Computed properties of Cu2AlGaO4 (P2/c)

This crystal was modelled from CuGaO2 (R-3m) by making a 2 + 2 superlattice of Ga and Al (11-20) planes.

Method
The geometry is from HSE06 (our DFT code, 420 eV cutoff) under symmetry constraints. Values from r2SCAN (our DFT code) and the machine-learned potential SevenNet-l3i5 follow a separate relaxation.

Computing times, on virtual CPUs of a shared AMD EPYC server
Method | k-points | One run
HSE06 (our DFT code) | 5×4×5 | 65 s on 4 CPUs
HSE06 (VASP) | 3×3×3 | not given
r2SCAN (our DFT code) | 5×4×5 | 67 s on 1 CPU
LMBJ (VASP) | 5×4×5 | not given
TPSS (VASP) | 5×4×5 | not given
M11 (VASP) | 3×3×3 | not given
SevenNet-l3i5 | n/a | under 1 s on 1 CPU
One run is the wall time to compute the 16-atom cell from scratch, at fixed geometry with those k-points, plus any analysis of its bands, orbitals and charges, which differs between methods. Semilocal runs correct the energies, forces and stresses of HSE06 (VASP) for a coarse k-mesh, and a single run's time leaves them out.

Structure
data_Cu2AlGaO4
_symmetry_space_group_name_H-M 'P2/c'
_symmetry_Int_Tables_number 13
_cell_length_a 5.923
_cell_length_b 5.844
_cell_length_c 5.049
_cell_angle_alpha 90
_cell_angle_beta 106.54
_cell_angle_gamma 90
loop_
_atom_site_label
_atom_site_fract_x
_atom_site_fract_y
_atom_site_fract_z
O1 0.3281 0.3827 0.3652
O2 0.3262 0.1329 0.8522
Cu1 0 0.3801 0.25
Cu2 0 0.1305 0.75
Al1 0.5 0.6224 0.25
Ga1 0.5 0.1271 0.25

Al has 6 O at 1.92 Å; Ga has 6 O at 1.98 to 1.99 Å.

Properties
Property | HSE06 | r2SCAN | SevenNet-l3i5
Band gap (eV) | 2.95 | 1.79 | n/a
Formation energy (eV/atom) | −1.805 | −1.893 | −1.703
Volume per atom (Å³) | 10.47 | 10.39 | 10.76
Bulk modulus (GPa) | n/a | n/a | 158
Harmonic-mean electron mass (m_e) | 0.555 | 0.585 | n/a
Shear modulus (GPa) | n/a | n/a | 62

In HSE06 the gap is indirect; the conduction edge is mainly Cu d and O s. M11 typically makes a semiconductor's gap 4.2 eV too wide. The hybrid M11 in the program VASP disagrees on the band gap, giving 9.48 eV.

Stability
At 0 K, PBEsol in our DFT code finds no imaginary vibration at the zone centre.